Relaxed structures: PbSe

Hydrostatic pressure was applied to PbSe. The atoms and the lattice relaxed at each pressure.

PbSe (Fm-3m), at 2 GPa, relaxed in r2SCAN+rVV10 (VASP):
{"group": "Fm-3m", "cell": {"a": 6.078}, "sites": [["Pb", "4a", 0, 0, 0], ["Se", "4b", 0, 0, 0.5]]}

PbSe (Fm-3m), at 4 GPa, relaxed in r2SCAN+rVV10 (VASP):
{"group": "Fm-3m", "cell": {"a": 6.018}, "sites": [["Pb", "4a", 0, 0, 0], ["Se", "4b", 0, 0, 0.5]]}

PbSe (Fm-3m), at 6 GPa, relaxed in r2SCAN+rVV10 (VASP):
{"group": "Fm-3m", "cell": {"a": 5.965}, "sites": [["Pb", "4a", 0, 0, 0], ["Se", "4b", 0, 0, 0.5]]}
